Relaxed structures: BaLaAl2O6

In BaLaAl2O6, every Al atom was replaced by Sc, Ga or Sn. Each began in the structure of BaLaAl2O6, and the atoms and the lattice relaxed within its symmetry.

BaLaAl2O6 (Fm-3m), relaxed in LDA (GPAW):
{"group": "Fm-3m", "cell": {"a": 7.61}, "sites": [["Al", "8c", 0.25, 0.25, 0.25], ["Ba", "4b", 0, 0, 0.5], ["La", "4a", 0, 0, 0], ["O", "24d", 0, 0.25, 0.25]]}

BaLaAl2O6 (Fm-3m), relaxed in OFR2 (VASP):
{"group": "Fm-3m", "cell": {"a": 7.663}, "sites": [["Al", "8c", 0.25, 0.25, 0.25], ["Ba", "4b", 0, 0, 0.5], ["La", "4a", 0, 0, 0], ["O", "24d", 0, 0.25, 0.25]]}

BaLaSc2O6 (Fm-3m), unstable to distortion according to a learned potential, relaxed in PBEsol (our DFT code):
{"group": "Fm-3m", "cell": {"a": 8.158}, "sites": [["Ba", "4b", 0, 0, 0.5], ["La", "4a", 0, 0, 0], ["O", "24d", 0, 0.25, 0.25], ["Sc", "8c", 0.25, 0.25, 0.25]]}

BaLaSc2O6 (Fm-3m), unstable to distortion according to a learned potential, relaxed in LDA (GPAW):
{"group": "Fm-3m", "cell": {"a": 8.08}, "sites": [["Ba", "4b", 0, 0, 0.5], ["La", "4a", 0, 0, 0], ["O", "24d", 0, 0.25, 0.25], ["Sc", "8c", 0.25, 0.25, 0.25]]}

BaLaSc2O6 (Fm-3m), unstable to distortion according to a learned potential, relaxed in OFR2 (VASP):
{"group": "Fm-3m", "cell": {"a": 8.178}, "sites": [["Ba", "4b", 0, 0, 0.5], ["La", "4a", 0, 0, 0], ["O", "24d", 0, 0.25, 0.25], ["Sc", "8c", 0.25, 0.25, 0.25]]}

BaLaSc2O6 (Fm-3m), unstable to distortion according to a learned potential, relaxed in HSE06 (our DFT code):
{"group": "Fm-3m", "cell": {"a": 8.206}, "sites": [["Ba", "4b", 0, 0, 0.5], ["La", "4a", 0, 0, 0], ["O", "24d", 0, 0.25, 0.25], ["Sc", "8c", 0.25, 0.25, 0.25]]}

BaLaGa2O6 (Fm-3m), unstable to distortion according to a learned potential, relaxed in PBEsol (our DFT code):
{"group": "Fm-3m", "cell": {"a": 7.841}, "sites": [["Ba", "4b", 0, 0, 0.5], ["Ga", "8c", 0.25, 0.25, 0.25], ["La", "4a", 0, 0, 0], ["O", "24d", 0, 0.25, 0.25]]}

BaLaGa2O6 (Fm-3m), unstable to distortion according to a learned potential, relaxed in LDA (GPAW):
{"group": "Fm-3m", "cell": {"a": 7.83}, "sites": [["Ba", "4b", 0, 0, 0.5], ["Ga", "8c", 0.25, 0.25, 0.25], ["La", "4a", 0, 0, 0], ["O", "24d", 0, 0.25, 0.25]]}

BaLaGa2O6 (Fm-3m), unstable to distortion according to a learned potential, relaxed in OFR2 (VASP):
{"group": "Fm-3m", "cell": {"a": 7.843}, "sites": [["Ba", "4b", 0, 0, 0.5], ["Ga", "8c", 0.25, 0.25, 0.25], ["La", "4a", 0, 0, 0], ["O", "24d", 0, 0.25, 0.25]]}

BaLaGa2O6 (Fm-3m), unstable to distortion according to a learned potential, relaxed in HSE06 (our DFT code):
{"group": "Fm-3m", "cell": {"a": 7.862}, "sites": [["Ba", "4b", 0, 0, 0.5], ["Ga", "8c", 0.25, 0.25, 0.25], ["La", "4a", 0, 0, 0], ["O", "24d", 0, 0.25, 0.25]]}

BaLaSn2O6 (Fm-3m), unstable to distortion according to a learned potential, relaxed in PBEsol (our DFT code):
{"group": "Fm-3m", "cell": {"a": 8.326}, "sites": [["Ba", "4b", 0, 0, 0.5], ["La", "4a", 0, 0, 0], ["O", "24d", 0, 0.25, 0.25], ["Sn", "8c", 0.25, 0.25, 0.25]]}

BaLaSn2O6 (Fm-3m), unstable to distortion according to a learned potential, relaxed in LDA (GPAW):
{"group": "Fm-3m", "cell": {"a": 8.228}, "sites": [["Ba", "4b", 0, 0, 0.5], ["La", "4a", 0, 0, 0], ["O", "24d", 0, 0.25, 0.25], ["Sn", "8c", 0.25, 0.25, 0.25]]}

BaLaSn2O6 (Fm-3m), unstable to distortion according to a learned potential, relaxed in OFR2 (VASP):
{"group": "Fm-3m", "cell": {"a": 8.331}, "sites": [["Ba", "4b", 0, 0, 0.5], ["La", "4a", 0, 0, 0], ["O", "24d", 0, 0.25, 0.25], ["Sn", "8c", 0.25, 0.25, 0.25]]}

BaLaSn2O6 (Fm-3m), unstable to distortion according to a learned potential, relaxed in HSE06 (our DFT code):
{"group": "Fm-3m", "cell": {"a": 8.333}, "sites": [["Ba", "4b", 0, 0, 0.5], ["La", "4a", 0, 0, 0], ["O", "24d", 0, 0.25, 0.25], ["Sn", "8c", 0.25, 0.25, 0.25]]}

BaLaSn2O6 (Fm-3m), held on the lattice of BaLaAl2O6, relaxed in r2SCAN (our DFT code):
{"group": "Fm-3m", "cell": {"a": 7.694}, "sites": [["Ba", "4b", 0, 0, 0.5], ["La", "4a", 0, 0, 0], ["O", "24d", 0, 0.25, 0.25], ["Sn", "8c", 0.25, 0.25, 0.25]]}

BaLaSn2O6 (Fm-3m), held on the lattice of BaLaAl2O6, relaxed in PBEsol (our DFT code):
{"group": "Fm-3m", "cell": {"a": 7.658}, "sites": [["Ba", "4b", 0, 0, 0.5], ["La", "4a", 0, 0, 0], ["O", "24d", 0, 0.25, 0.25], ["Sn", "8c", 0.25, 0.25, 0.25]]}

BaLaSn2O6 (Fm-3m), held on the lattice of BaLaAl2O6, relaxed in LDA (GPAW):
{"group": "Fm-3m", "cell": {"a": 7.61}, "sites": [["Ba", "4b", 0, 0, 0.5], ["La", "4a", 0, 0, 0], ["O", "24d", 0, 0.25, 0.25], ["Sn", "8c", 0.25, 0.25, 0.25]]}

BaLaSn2O6 (Fm-3m), held on the lattice of BaLaAl2O6, relaxed in OFR2 (VASP):
{"group": "Fm-3m", "cell": {"a": 7.663}, "sites": [["Ba", "4b", 0, 0, 0.5], ["La", "4a", 0, 0, 0], ["O", "24d", 0, 0.25, 0.25], ["Sn", "8c", 0.25, 0.25, 0.25]]}

BaLaSn2O6 (Fm-3m), held on the lattice of BaLaAl2O6, relaxed in HSE06 (our DFT code):
{"group": "Fm-3m", "cell": {"a": 7.675}, "sites": [["Ba", "4b", 0, 0, 0.5], ["La", "4a", 0, 0, 0], ["O", "24d", 0, 0.25, 0.25], ["Sn", "8c", 0.25, 0.25, 0.25]]}
